Computed properties of Sn2STe3 (P-3m1)

Sn2STe3 was modelled from Hf2SeTe3 (P-3m1) by replacing Se by S, then replacing Hf by Sn.

rev-vdW-DF2: plane-wave DFT (VASP), gave the structure

Computing times, on virtual CPUs of a shared Intel Xeon server
Method | k-points | One run
rev-vdW-DF2 (VASP) | 5×5×5 | 87 s on 12 CPUs
HSE06 (VASP) | 3×3×3 | 14 min on 16 CPUs
sX-LDA (VASP) | 3×3×3 | 20 min on 16 CPUs
One run is the wall time to compute the 12-atom cell from scratch, at fixed geometry with those k-points, plus any analysis of its bands, orbitals and charges, which differs between methods.

The cell's proportions changed by 30% as it relaxed. The formation energy's elemental references include the S8 molecule. The density of states is a broadened average over interpolated bands, and can be 20% or more from the value at the Fermi level itself.

Trigonal, P-3m1 (No. 164), with a = 8.415 Å, c = 5.663 Å
S 2d (1/3, 2/3, 0.227)
Te 6i (0.3396, 0.1698, 0.320)
Sn 1a (0, 0, 0), 3e (0, 1/2, 0)

Property | rev-vdW-DF2
Formation energy (eV/atom) | −0.180
Volume per atom (Å³) | 28.94
Density of states within 0.4 eV of E_F (states/eV per atom) | 0.52

It has no band gap in rev-vdW-DF2. r2SCAN+rVV10 in the program VASP has no result, as it relaxes the crystal to another structure.